Relaxed structures: VCl3

Biaxial strain was applied to VCl3 in the (0001) plane. Positive strain is tensile. The atoms and the rest of the lattice relaxed, so that the only stress is the imposed one.

VCl3 (R-3), +1% biaxial strain in the (0001) plane, spin-polarized, not the ground state, relaxed in rVV10:
{"group": "R-3", "cell": {"a": 6.075, "c": 17.079}, "sites": [["Cl", "18f", 0.0006, 0.352, 0.92], ["V", "6c", 0, 0, 0.3334]]}

VCl3 (R-3), +1.5% biaxial strain in the (0001) plane, spin-polarized, not the ground state, relaxed in rVV10:
{"group": "R-3", "cell": {"a": 6.105, "c": 17.043}, "sites": [["Cl", "18f", 0.0006, 0.3535, 0.92], ["V", "6c", 0, 0, 0.3334]]}

VCl3 (R-3), +1.5% biaxial strain in the (0001) plane, other dimensions held, spin-polarized, not the ground state, relaxed in rVV10:
{"group": "R-3", "cell": {"a": 6.105, "c": 17.155}, "sites": [["Cl", "18f", 0.0005, 0.3538, 0.9204], ["V", "6c", 0, 0, 0.3334]]}
